Relaxed structures: NiMn

Films of NiMn with (110) faces were cut to different thicknesses. Each has the bulk's composition, and bare surfaces. The in-plane lattice was held at the bulk's, and all atoms relaxed.

The (110) surface of NiMn (Pm-3m), 16.3 Å film, spin-polarized, relaxed in PBEsol (GPAW):
16
Lattice="2.8738 0 0 0 4.0641 0 0 0 27.2295" pbc="T T F"
Mn 0 2.032 6.441
Ni 1.437 0 6.649
Mn 0 0 8.541
Ni 1.437 2.032 8.527
Ni 1.437 0 10.585
Mn 0 2.032 10.559
Mn 0 0 12.603
Ni 1.437 2.032 12.594
Ni 1.437 0 14.635
Mn 0 2.032 14.627
Ni 1.437 2.032 16.644
Mn 0 0 16.67
Ni 1.437 0 18.702
Mn 0 2.032 18.689
Ni 1.437 2.032 20.581
Mn 0 0 20.789
